Relaxed structures: LaCeIr2Ga6

Biaxial strain was applied to LaCeIr2Ga6 in the (001) plane. Positive strain is tensile. Indices refer to the conventional cell of the ordered crystal (Amm2). On the tetragonal axes of the simpler crystal in which Ce and La aren't told apart, (001) is of the type {001}. The atoms and the rest of the lattice relaxed, so that the only stress is the imposed one.

LaCeIr2Ga6 (Amm2), relaxed in SOGGA (VASP):
{"group": "Amm2", "cell": {"a": 5.966, "b": 5.975, "c": 10.536}, "sites": [["Ce", "2a", 0, 0, 0.0024], ["Ga", "2a", 0, 0, 0.5941], ["Ga", "2b", 0.5, 0, 0.0962], ["Ga", "8f", 0.2475, 0.2481, 0.7442], ["Ir", "2a", 0, 0, 0.3665], ["Ir", "2b", 0.5, 0, 0.8674], ["La", "2b", 0.5, 0, 0.4986]]}

LaCeIr2Ga6 (Amm2), relaxed in r2SCAN+SOC (our DFT code):
{"group": "Amm2", "cell": {"a": 6.078, "b": 6.078, "c": 10.532}, "sites": [["Ce", "2a", 0, 0, 0.0043], ["Ga", "2a", 0, 0, 0.592], ["Ga", "2b", 0.5, 0, 0.0952], ["Ga", "8f", 0.2465, 0.2466, 0.7459], ["Ir", "2a", 0, 0, 0.3635], ["Ir", "2b", 0.5, 0, 0.865], ["La", "2b", 0.5, 0, 0.4983]]}

LaCeIr2Ga6 (Amm2), relaxed in HSE06 (our DFT code):
{"group": "Amm2", "cell": {"a": 6.11, "b": 6.12, "c": 10.441}, "sites": [["Ce", "2a", 0, 0, 0.0083], ["Ga", "2a", 0, 0, 0.59], ["Ga", "2b", 0.5, 0, 0.0931], ["Ga", "8f", 0.2457, 0.2459, 0.7471], ["Ir", "2a", 0, 0, 0.3609], ["Ir", "2b", 0.5, 0, 0.8623], ["La", "2b", 0.5, 0, 0.4988]]}

LaCeIr2Ga6 (Amm2), relaxed in HISS (our DFT code):
{"group": "Amm2", "cell": {"a": 6.104, "b": 6.115, "c": 10.379}, "sites": [["Ce", "2a", 0, 0, 0.0096], ["Ga", "2a", 0, 0, 0.5897], ["Ga", "2b", 0.5, 0, 0.0925], ["Ga", "8f", 0.2453, 0.2458, 0.7474], ["Ir", "2a", 0, 0, 0.3603], ["Ir", "2b", 0.5, 0, 0.8612], ["La", "2b", 0.5, 0, 0.4989]]}

LaCeIr2Ga6 (Amm2), -1% biaxial strain in the (001) plane, relaxed in r2SCAN (our DFT code):
{"group": "Amm2", "cell": {"a": 6.01, "b": 6.013, "c": 10.665}, "sites": [["Ce", "2a", 0, 0, 0.0045], ["Ga", "2a", 0, 0, 0.5923], ["Ga", "2b", 0.5, 0, 0.0951], ["Ga", "8f", 0.2469, 0.2471, 0.7448], ["Ir", "2a", 0, 0, 0.3655], ["Ir", "2b", 0.5, 0, 0.8668], ["La", "2b", 0.5, 0, 0.4985]]}

LaCeIr2Ga6 (Amm2), -1% biaxial strain in the (001) plane, relaxed in PBEsol (our DFT code):
{"group": "Amm2", "cell": {"a": 5.94, "b": 5.948, "c": 10.665}, "sites": [["Ce", "2a", 0, 0, 0.0024], ["Ga", "2a", 0, 0, 0.5937], ["Ga", "2b", 0.5, 0, 0.0957], ["Ga", "8f", 0.2478, 0.2483, 0.7439], ["Ir", "2a", 0, 0, 0.3676], ["Ir", "2b", 0.5, 0, 0.8685], ["La", "2b", 0.5, 0, 0.4987]]}

LaCeIr2Ga6 (Amm2), -1% biaxial strain in the (001) plane, relaxed in SOGGA (VASP):
{"group": "Amm2", "cell": {"a": 5.907, "b": 5.915, "c": 10.657}, "sites": [["Ce", "2a", 0, 0, 0.002], ["Ga", "2a", 0, 0, 0.594], ["Ga", "2b", 0.5, 0, 0.096], ["Ga", "8f", 0.2478, 0.2483, 0.7435], ["Ir", "2a", 0, 0, 0.3683], ["Ir", "2b", 0.5, 0, 0.8692], ["La", "2b", 0.5, 0, 0.4985]]}

LaCeIr2Ga6 (Amm2), -1% biaxial strain in the (001) plane, relaxed in HSE06 (our DFT code):
{"group": "Amm2", "cell": {"a": 6.05, "b": 6.057, "c": 10.552}, "sites": [["Ce", "2a", 0, 0, 0.0088], ["Ga", "2a", 0, 0, 0.59], ["Ga", "2b", 0.5, 0, 0.093], ["Ga", "8f", 0.246, 0.2461, 0.7461], ["Ir", "2a", 0, 0, 0.3626], ["Ir", "2b", 0.5, 0, 0.8639], ["La", "2b", 0.5, 0, 0.4992]]}

LaCeIr2Ga6 (Amm2), -1% biaxial strain in the (001) plane, relaxed in HISS (our DFT code):
{"group": "Amm2", "cell": {"a": 6.04, "b": 6.056, "c": 10.485}, "sites": [["Ce", "2a", 0, 0, 0.9897], ["Ga", "2a", 0, 0, 0.4103], ["Ga", "2b", 0.5, 0, 0.9075], ["Ga", "8f", 0.2456, 0.2459, 0.2536], ["Ir", "2a", 0, 0, 0.6382], ["Ir", "2b", 0.5, 0, 0.1372], ["La", "2b", 0.5, 0, 0.5007]]}

LaCeIr2Ga6 (Amm2), +1% biaxial strain in the (001) plane, relaxed in r2SCAN (our DFT code):
{"group": "Amm2", "cell": {"a": 6.131, "b": 6.134, "c": 10.426}, "sites": [["Ce", "2a", 0, 0, 0.9947], ["Ga", "2a", 0, 0, 0.4082], ["Ga", "2b", 0.5, 0, 0.9042], ["Ga", "8f", 0.246, 0.2456, 0.2535], ["Ir", "2a", 0, 0, 0.6386], ["Ir", "2b", 0.5, 0, 0.1362], ["La", "2b", 0.5, 0, 0.5021]]}

LaCeIr2Ga6 (Amm2), +1% biaxial strain in the (001) plane, relaxed in PBEsol (our DFT code):
{"group": "Amm2", "cell": {"a": 6.06, "b": 6.068, "c": 10.421}, "sites": [["Ce", "2a", 0, 0, 0.9969], ["Ga", "2a", 0, 0, 0.4063], ["Ga", "2b", 0.5, 0, 0.9036], ["Ga", "8f", 0.2471, 0.2474, 0.2546], ["Ir", "2a", 0, 0, 0.6362], ["Ir", "2b", 0.5, 0, 0.1349], ["La", "2b", 0.5, 0, 0.5016]]}

LaCeIr2Ga6 (Amm2), +1% biaxial strain in the (001) plane, relaxed in SOGGA (VASP):
{"group": "Amm2", "cell": {"a": 6.026, "b": 6.034, "c": 10.411}, "sites": [["Ce", "2a", 0, 0, 0.9974], ["Ga", "2a", 0, 0, 0.4059], ["Ga", "2b", 0.5, 0, 0.9033], ["Ga", "8f", 0.2472, 0.2475, 0.255], ["Ir", "2a", 0, 0, 0.6354], ["Ir", "2b", 0.5, 0, 0.1342], ["La", "2b", 0.5, 0, 0.5017]]}

LaCeIr2Ga6 (Amm2), +1% biaxial strain in the (001) plane, relaxed in HSE06 (our DFT code):
{"group": "Amm2", "cell": {"a": 6.173, "b": 6.179, "c": 10.33}, "sites": [["Ce", "2a", 0, 0, 0.9924], ["Ga", "2a", 0, 0, 0.4099], ["Ga", "2b", 0.5, 0, 0.9067], ["Ga", "8f", 0.2454, 0.2457, 0.2518], ["Ir", "2a", 0, 0, 0.6408], ["Ir", "2b", 0.5, 0, 0.1394], ["La", "2b", 0.5, 0, 0.5016]]}

LaCeIr2Ga6 (Amm2), +1% biaxial strain in the (001) plane, relaxed in HISS (our DFT code):
{"group": "Amm2", "cell": {"a": 6.162, "b": 6.179, "c": 10.273}, "sites": [["Ce", "2a", 0, 0, 0.9914], ["Ga", "2a", 0, 0, 0.4101], ["Ga", "2b", 0.5, 0, 0.9075], ["Ga", "8f", 0.2452, 0.2458, 0.2514], ["Ir", "2a", 0, 0, 0.6412], ["Ir", "2b", 0.5, 0, 0.1406], ["La", "2b", 0.5, 0, 0.5015]]}

LaCeIr2Ga6 (Amm2), +2% biaxial strain in the (001) plane, relaxed in r2SCAN (our DFT code):
{"group": "Amm2", "cell": {"a": 6.192, "b": 6.195, "c": 10.304}, "sites": [["Ce", "2a", 0, 0, 0.9944], ["Ga", "2a", 0, 0, 0.4086], ["Ga", "2b", 0.5, 0, 0.9036], ["Ga", "8f", 0.2456, 0.2446, 0.2525], ["Ir", "2a", 0, 0, 0.641], ["Ir", "2b", 0.5, 0, 0.1377], ["La", "2b", 0.5, 0, 0.5027]]}

LaCeIr2Ga6 (Amm2), +2% biaxial strain in the (001) plane, relaxed in PBEsol (our DFT code):
{"group": "Amm2", "cell": {"a": 6.12, "b": 6.128, "c": 10.293}, "sites": [["Ce", "2a", 0, 0, 0.0034], ["Ga", "2a", 0, 0, 0.5936], ["Ga", "2b", 0.5, 0, 0.0971], ["Ga", "8f", 0.2468, 0.2465, 0.7462], ["Ir", "2a", 0, 0, 0.3615], ["Ir", "2b", 0.5, 0, 0.8636], ["La", "2b", 0.5, 0, 0.4978]]}

LaCeIr2Ga6 (Amm2), +2% biaxial strain in the (001) plane, relaxed in SOGGA (VASP):
{"group": "Amm2", "cell": {"a": 6.086, "b": 6.094, "c": 10.282}, "sites": [["Ce", "2a", 0, 0, 0.997], ["Ga", "2a", 0, 0, 0.406], ["Ga", "2b", 0.5, 0, 0.9024], ["Ga", "8f", 0.2467, 0.2465, 0.2542], ["Ir", "2a", 0, 0, 0.6378], ["Ir", "2b", 0.5, 0, 0.1356], ["La", "2b", 0.5, 0, 0.5024]]}

LaCeIr2Ga6 (Amm2), +2% biaxial strain in the (001) plane, relaxed in r2SCAN+SOC (our DFT code):
{"group": "Amm2", "cell": {"a": 6.199, "b": 6.2, "c": 10.299}, "sites": [["Ce", "2a", 0, 0, 0.995], ["Ga", "2a", 0, 0, 0.4084], ["Ga", "2b", 0.5, 0, 0.9041], ["Ga", "8f", 0.2457, 0.2452, 0.2523], ["Ir", "2a", 0, 0, 0.6408], ["Ir", "2b", 0.5, 0, 0.1381], ["La", "2b", 0.5, 0, 0.5024]]}

LaCeIr2Ga6 (Amm2), +2% biaxial strain in the (001) plane, relaxed in HSE06 (our DFT code):
{"group": "Amm2", "cell": {"a": 6.234, "b": 6.24, "c": 10.221}, "sites": [["Ce", "2a", 0, 0, 0.9935], ["Ga", "2a", 0, 0, 0.4097], ["Ga", "2b", 0.5, 0, 0.9067], ["Ga", "8f", 0.2453, 0.2458, 0.2506], ["Ir", "2a", 0, 0, 0.6424], ["Ir", "2b", 0.5, 0, 0.1413], ["La", "2b", 0.5, 0, 0.5019]]}

LaCeIr2Ga6 (Amm2), +2% biaxial strain in the (001) plane, relaxed in HISS (our DFT code):
{"group": "Amm2", "cell": {"a": 6.223, "b": 6.24, "c": 10.17}, "sites": [["Ce", "2a", 0, 0, 0.9924], ["Ga", "2a", 0, 0, 0.4097], ["Ga", "2b", 0.5, 0, 0.9079], ["Ga", "8f", 0.245, 0.2462, 0.2502], ["Ir", "2a", 0, 0, 0.6426], ["Ir", "2b", 0.5, 0, 0.1427], ["La", "2b", 0.5, 0, 0.5019]]}

LaCeIr2Ga6 (Amm2), +2% biaxial strain in the (001) plane, other dimensions held, relaxed in r2SCAN (our DFT code):
{"group": "Amm2", "cell": {"a": 6.192, "b": 6.195, "c": 10.546}, "sites": [["Ce", "2a", 0, 0, 0.9937], ["Ga", "2a", 0, 0, 0.4102], ["Ga", "2b", 0.5, 0, 0.9067], ["Ga", "8f", 0.2459, 0.2457, 0.2522], ["Ir", "2a", 0, 0, 0.6395], ["Ir", "2b", 0.5, 0, 0.1375], ["La", "2b", 0.5, 0, 0.5015]]}

LaCeIr2Ga6 (Amm2), +2% biaxial strain in the (001) plane, other dimensions held, relaxed in PBEsol (our DFT code):
{"group": "Amm2", "cell": {"a": 6.12, "b": 6.128, "c": 10.544}, "sites": [["Ce", "2a", 0, 0, 0.0037], ["Ga", "2a", 0, 0, 0.592], ["Ga", "2b", 0.5, 0, 0.0942], ["Ga", "8f", 0.2471, 0.2475, 0.7465], ["Ir", "2a", 0, 0, 0.3631], ["Ir", "2b", 0.5, 0, 0.864], ["La", "2b", 0.5, 0, 0.499]]}

LaCeIr2Ga6 (Amm2), +2% biaxial strain in the (001) plane, other dimensions held, relaxed in SOGGA (VASP):
{"group": "Amm2", "cell": {"a": 6.086, "b": 6.094, "c": 10.535}, "sites": [["Ce", "2a", 0, 0, 0.9968], ["Ga", "2a", 0, 0, 0.4075], ["Ga", "2b", 0.5, 0, 0.9054], ["Ga", "8f", 0.2471, 0.2476, 0.2539], ["Ir", "2a", 0, 0, 0.6362], ["Ir", "2b", 0.5, 0, 0.1353], ["La", "2b", 0.5, 0, 0.5012]]}

LaCeIr2Ga6 (Amm2), +2% biaxial strain in the (001) plane, other dimensions held, relaxed in HSE06 (our DFT code):
{"group": "Amm2", "cell": {"a": 6.234, "b": 6.24, "c": 10.437}, "sites": [["Ce", "2a", 0, 0, 0.9925], ["Ga", "2a", 0, 0, 0.4113], ["Ga", "2b", 0.5, 0, 0.9098], ["Ga", "8f", 0.2457, 0.2468, 0.2504], ["Ir", "2a", 0, 0, 0.6411], ["Ir", "2b", 0.5, 0, 0.1412], ["La", "2b", 0.5, 0, 0.5007]]}

LaCeIr2Ga6 (Amm2), +2% biaxial strain in the (001) plane, other dimensions held, relaxed in HISS (our DFT code):
{"group": "Amm2", "cell": {"a": 6.223, "b": 6.24, "c": 10.38}, "sites": [["Ce", "2a", 0, 0, 0.9913], ["Ga", "2a", 0, 0, 0.4115], ["Ga", "2b", 0.5, 0, 0.9109], ["Ga", "8f", 0.2456, 0.2472, 0.2499], ["Ir", "2a", 0, 0, 0.6415], ["Ir", "2b", 0.5, 0, 0.1426], ["La", "2b", 0.5, 0, 0.5005]]}
